Relaxed structures: Sr5Te3SSe

In Sr5Te3SSe, every Sr atom was replaced by Ca, Ba or Pb. Each began in the structure of Sr5Te3SSe, and the atoms and the lattice relaxed within its symmetry.

Sr5Te3SSe (Cm), relaxed in HSE06 (our DFT code):
{"group": "Cm", "cell": {"a": 15.258, "b": 4.561, "c": 11.237, "beta": 119.47}, "sites": [["S", "2a", 0.3997, 0, 0.1029], ["Se", "2a", 0.0014, 0, 0.4972], ["Sr", "2a", 0.0891, 0.5, 0.3927], ["Sr", "2a", 0.2023, 0, 0.8053], ["Sr", "2a", 0.3119, 0.5, 0.1993], ["Sr", "2a", 0.4067, 0, 0.5939], ["Sr", "2a", 0.4901, 0.5, 0.0089], ["Te", "2a", 0.0989, 0.5, 0.9054], ["Te", "2a", 0.2008, 0, 0.298], ["Te", "2a", 0.2992, 0.5, 0.6963]]}

Sr5Te3SSe (Cm), relaxed in rMS-RPBEl (VASP):
{"group": "Cm", "cell": {"a": 15.481, "b": 4.627, "c": 11.401, "beta": 119.45}, "sites": [["S", "2a", 0.4, 0, 0.1033], ["Se", "2a", 0.0009, 0, 0.4966], ["Sr", "2a", 0.0892, 0.5, 0.393], ["Sr", "2a", 0.2023, 0, 0.8052], ["Sr", "2a", 0.3117, 0.5, 0.1992], ["Sr", "2a", 0.4064, 0, 0.5938], ["Sr", "2a", 0.4905, 0.5, 0.009], ["Te", "2a", 0.099, 0.5, 0.9048], ["Te", "2a", 0.2007, 0, 0.2982], ["Te", "2a", 0.2994, 0.5, 0.697]]}

Ca5Te3SSe (Cm), relaxed in PBEsol (our DFT code):
{"group": "Cm", "cell": {"a": 14.319, "b": 4.278, "c": 10.539, "beta": 119.49}, "sites": [["Ca", "2a", 0.0875, 0.5, 0.391], ["Ca", "2a", 0.203, 0, 0.8066], ["Ca", "2a", 0.3134, 0.5, 0.1999], ["Ca", "2a", 0.4078, 0, 0.5935], ["Ca", "2a", 0.4886, 0.5, 0.0094], ["S", "2a", 0.3994, 0, 0.1028], ["Se", "2a", 0.0018, 0, 0.4975], ["Te", "2a", 0.0988, 0.5, 0.9064], ["Te", "2a", 0.2008, 0, 0.2979], ["Te", "2a", 0.299, 0.5, 0.6952]]}

Ca5Te3SSe (Cm), relaxed in r2SCAN (our DFT code):
{"group": "Cm", "cell": {"a": 14.498, "b": 4.335, "c": 10.678, "beta": 119.45}, "sites": [["Ca", "2a", 0.0876, 0.5, 0.3917], ["Ca", "2a", 0.203, 0, 0.8062], ["Ca", "2a", 0.3129, 0.5, 0.1996], ["Ca", "2a", 0.4073, 0, 0.5932], ["Ca", "2a", 0.4894, 0.5, 0.0096], ["S", "2a", 0.3999, 0, 0.1034], ["Se", "2a", 0.001, 0, 0.4964], ["Te", "2a", 0.099, 0.5, 0.9053], ["Te", "2a", 0.2006, 0, 0.2981], ["Te", "2a", 0.2993, 0.5, 0.6964]]}

Ba5Te3SSe (Cm), relaxed in PBEsol (our DFT code):
{"group": "Cm", "cell": {"a": 15.861, "b": 4.746, "c": 11.682, "beta": 119.49}, "sites": [["Ba", "2a", 0.09, 0.5, 0.3928], ["Ba", "2a", 0.2017, 0, 0.8048], ["Ba", "2a", 0.3116, 0.5, 0.1996], ["Ba", "2a", 0.4068, 0, 0.5946], ["Ba", "2a", 0.4899, 0.5, 0.0081], ["S", "2a", 0.3986, 0, 0.1014], ["Se", "2a", 0.0028, 0, 0.4993], ["Te", "2a", 0.0986, 0.5, 0.9069], ["Te", "2a", 0.2012, 0, 0.2978], ["Te", "2a", 0.2988, 0.5, 0.6946]]}

Ba5Te3SSe (Cm), relaxed in r2SCAN (our DFT code):
{"group": "Cm", "cell": {"a": 16.117, "b": 4.827, "c": 11.878, "beta": 119.46}, "sites": [["Ba", "2a", 0.0901, 0.5, 0.3934], ["Ba", "2a", 0.2017, 0, 0.8046], ["Ba", "2a", 0.3113, 0.5, 0.1994], ["Ba", "2a", 0.4064, 0, 0.5944], ["Ba", "2a", 0.4905, 0.5, 0.0083], ["S", "2a", 0.3991, 0, 0.102], ["Se", "2a", 0.0021, 0, 0.4984], ["Te", "2a", 0.0988, 0.5, 0.9059], ["Te", "2a", 0.201, 0, 0.298], ["Te", "2a", 0.299, 0.5, 0.6957]]}

Pb5Te3SSe (Cm), relaxed in PBEsol (our DFT code):
{"group": "Cm", "cell": {"a": 14.667, "b": 4.426, "c": 10.863, "beta": 119.45}, "sites": [["Pb", "2a", 0.089, 0.5, 0.3917], ["Pb", "2a", 0.204, 0, 0.8093], ["Pb", "2a", 0.3138, 0.5, 0.2012], ["Pb", "2a", 0.4091, 0, 0.5951], ["Pb", "2a", 0.4871, 0.5, 0.0083], ["S", "2a", 0.3935, 0, 0.0939], ["Se", "2a", 0.0071, 0, 0.5048], ["Te", "2a", 0.0976, 0.5, 0.9113], ["Te", "2a", 0.2018, 0, 0.2965], ["Te", "2a", 0.2971, 0.5, 0.6881]]}

Pb5Te3SSe (Cm), relaxed in r2SCAN (our DFT code):
{"group": "Cm", "cell": {"a": 14.859, "b": 4.487, "c": 11.077, "beta": 119.11}, "sites": [["Pb", "2a", 0.0935, 0.5, 0.403], ["Pb", "2a", 0.2121, 0, 0.8238], ["Pb", "2a", 0.314, 0.5, 0.2059], ["Pb", "2a", 0.4086, 0, 0.5972], ["Pb", "2a", 0.4907, 0.5, 0.0119], ["S", "2a", 0.3911, 0, 0.086], ["Se", "2a", 0.4996, 0.5, 0.4916], ["Te", "2a", 0.0949, 0.5, 0.9031], ["Te", "2a", 0.1997, 0, 0.2918], ["Te", "2a", 0.2959, 0.5, 0.6857]]}

Pb5Te3SSe (Cm), relaxed in rMS-RPBEl (VASP):
{"group": "Cm", "cell": {"a": 14.895, "b": 4.488, "c": 11.094, "beta": 118.93}, "sites": [["Pb", "2a", 0.095, 0.5, 0.4049], ["Pb", "2a", 0.2144, 0, 0.8266], ["Pb", "2a", 0.313, 0.5, 0.206], ["Pb", "2a", 0.4081, 0, 0.5971], ["Pb", "2a", 0.4923, 0.5, 0.0114], ["S", "2a", 0.3912, 0, 0.086], ["Se", "2a", 0.4972, 0.5, 0.4886], ["Te", "2a", 0.0941, 0.5, 0.9011], ["Te", "2a", 0.1988, 0, 0.2918], ["Te", "2a", 0.296, 0.5, 0.6866]]}

Ca5Te3SSe (Cm), held on the lattice of Sr5Te3SSe, relaxed in HSE06 (our DFT code):
{"group": "Cm", "cell": {"a": 15.258, "b": 4.561, "c": 11.236, "beta": 119.47}, "sites": [["Ca", "2a", 0.0068, 0, 0.9901], ["Ca", "2a", 0.0946, 0.5, 0.4102], ["Ca", "2a", 0.19, 0, 0.8006], ["Ca", "2a", 0.2823, 0.5, 0.1741], ["Ca", "2a", 0.4172, 0, 0.6108], ["S", "2a", 0.0996, 0.5, 0.8973], ["Se", "2a", 0.0091, 0, 0.5182], ["Te", "2a", 0.199, 0, 0.2982], ["Te", "2a", 0.3029, 0.5, 0.7019], ["Te", "2a", 0.3985, 0, 0.0986]]}

Ca5Te3SSe (Cm), held on the lattice of Sr5Te3SSe, relaxed in PBEsol (our DFT code):
{"group": "Cm", "cell": {"a": 15.068, "b": 4.504, "c": 11.093, "beta": 119.49}, "sites": [["Ca", "2a", 0.0843, 0.5, 0.3902], ["Ca", "2a", 0.2128, 0, 0.8193], ["Ca", "2a", 0.3113, 0.5, 0.1993], ["Ca", "2a", 0.406, 0, 0.5908], ["Ca", "2a", 0.492, 0.5, 0.0102], ["S", "2a", 0.4003, 0, 0.1032], ["Se", "2a", 0.4942, 0.5, 0.4865], ["Te", "2a", 0.1006, 0.5, 0.9024], ["Te", "2a", 0.1983, 0, 0.2982], ["Te", "2a", 0.3003, 0.5, 0.7]]}

Ca5Te3SSe (Cm), held on the lattice of Sr5Te3SSe, relaxed in r2SCAN (our DFT code):
{"group": "Cm", "cell": {"a": 15.273, "b": 4.569, "c": 11.251, "beta": 119.46}, "sites": [["Ca", "2a", 0.083, 0.5, 0.3896], ["Ca", "2a", 0.2169, 0, 0.8247], ["Ca", "2a", 0.3103, 0.5, 0.1996], ["Ca", "2a", 0.4053, 0, 0.5899], ["Ca", "2a", 0.4933, 0.5, 0.0098], ["S", "2a", 0.4003, 0, 0.1028], ["Se", "2a", 0.4914, 0.5, 0.4825], ["Te", "2a", 0.1014, 0.5, 0.9014], ["Te", "2a", 0.1973, 0, 0.2981], ["Te", "2a", 0.3008, 0.5, 0.7017]]}
